Orthorhombic W10CuAg from first principles

W10CuAg was modelled from W5Ag (Cmmm; itself made from W by substitution) by replacing 50% of the Ag by Cu in an ordered pattern.

Our DFT code relaxed the cell in r2SCAN, with our DFT code's soft PAW datasets, plane waves to 500 eV, Gaussian smearing of 0.1 eV. A copy was also relaxed with the hybrid HSE06 (our DFT code), PBEsol (our DFT code) and r2SCAN+SOC (our DFT code).

Computing times, on virtual CPUs of a shared AMD EPYC server
Method | k-points | One run
r2SCAN (our DFT code) | 8×8×8 | 1.8 min on 2 CPUs
PBEsol (our DFT code) | 8×8×8 | 1.9 min on 1 CPU
OFR2 (VASP) | 8×8×8 | not given
r2SCAN+SOC (our DFT code) | 8×8×8 | 80 s on 6 CPUs
HSE06 (our DFT code) | 8×8×8 | 81 s on 16 CPUs
HISS (our DFT code) | 8×8×8 | 71 s on 16 CPUs
One run is the wall time to compute the 12-atom cell from scratch, at fixed geometry with those k-points, plus any analysis of its bands, orbitals and charges, which differs between methods.

HSE06 tends to make a metal's bands too wide and its moments too large, so a GGA is often nearer to measurement. The density of states is a broadened average over interpolated bands, and can be 20% or more from the value at the Fermi level itself.

data_W10CuAg
_symmetry_space_group_name_H-M 'Immm'
_symmetry_Int_Tables_number 71
_cell_length_a 4.524
_cell_length_b 9.081
_cell_length_c 9.243
_cell_angle_alpha 90
_cell_angle_beta 90
_cell_angle_gamma 90
loop_
_atom_site_label
_atom_site_fract_x
_atom_site_fract_y
_atom_site_fract_z
Cu1 0 0 0
Ag1 0 0.5 0
W1 0.5 0 0.1683
W2 0 0 0.3223
W3 0.5 0.2485 0
W4 0 0.2456 0.1684

At 0 K, r2SCAN finds no imaginary vibration at the zone centre. In r2SCAN it is unstable against its elements.

Property | Method and value
Formation energy (eV/atom) | r2SCAN gives 0.402, HSE06 gives 0.445, PBEsol gives 0.373, r2SCAN+SOC gives 0.397
Volume per atom (Å³) | r2SCAN gives 15.82, HSE06 gives 15.77, PBEsol gives 15.58, r2SCAN+SOC gives 15.83
Bulk modulus (GPa) | PBEsol gives 281
Density of states within 0.4 eV of E_F (states/eV per atom) | r2SCAN gives 0.77, HSE06 gives 0.56, PBEsol gives 0.86, r2SCAN+SOC gives 0.69
Shear modulus (GPa) | PBEsol gives 70
Debye temperature from elasticity (K) | PBEsol gives 267

It has no band gap in r2SCAN, and the states at the Fermi level are mainly W d. It has none in HSE06 or HISS either. The force field EAM disagrees on the shear modulus, giving 128 GPa.